Relaxed structures: HfSSe

Sheets with different numbers of (0001) layers were taken from layered HfSSe, stacked as in the bulk. Each sheet stands free in vacuum, and its atoms and in-plane lattice relaxed.

HfSSe (P-3m1), relaxed in PBE+D3(BJ) (VASP):
{"group": "P-3m1", "cell": {"a": 3.657, "c": 23.689}, "sites": [["Hf", "2c", 0, 0, 0.1195], ["Hf", "2c", 0, 0, 0.3696], ["S", "2d", "1/3", "2/3", 0.6896], ["S", "2d", "1/3", "2/3", 0.9396], ["Se", "2d", "1/3", "2/3", 0.1884], ["Se", "2d", "1/3", "2/3", 0.4385]]}

A sheet of HfSSe (P-3m1), 1 layer, relaxed in PBE+D3(BJ) (VASP):
3
Lattice="3.6694 0 0 -1.8347 3.1778 0 0 0 16.0314" pbc="T T F"
Se 0 0 6.499
Hf 1.835 1.059 8.132
S 0 2.119 9.531

A sheet of HfSSe (P-3m1), 2 layers, relaxed in PBE+D3(BJ) (VASP):
6
Lattice="3.6629 0 0 -1.8314 3.1721 0 0 0 21.9526" pbc="T T F"
Se 0 0 6.482
Hf 1.831 1.057 8.117
S 0 2.115 9.516
Se 0 0 12.437
Hf 1.831 1.057 14.068
S 0 2.115 15.47

A sheet of HfSSe (P-3m1), 3 layers, relaxed in PBE+D3(BJ) (VASP):
9
Lattice="3.6609 0 0 -1.8304 3.1704 0 0 0 27.8425" pbc="T T F"
Se 0 0 6.482
Hf 1.83 1.057 8.118
S 0 2.114 9.518
Se 0 0 12.423
Hf 1.83 1.057 14.053
S 0 2.114 15.452
S 0 0 18.326
Hf 1.83 1.057 19.725
Se 0 2.114 21.36

A sheet of HfSSe (P-3m1), 4 layers, relaxed in PBE+D3(BJ) (VASP):
12
Lattice="3.6599 0 0 -1.8299 3.1695 0 0 0 33.7652" pbc="T T F"
Se 0 0 6.484
Hf 1.83 1.057 8.119
S 0 2.113 9.519
Se 0 0 12.422
Hf 1.83 1.057 14.053
S 0 2.113 15.452
S 0 0 18.313
Hf 1.83 1.057 19.712
Se 0 2.113 21.343
S 0 0 24.246
Hf 1.83 1.057 25.646
Se 0 2.113 27.281
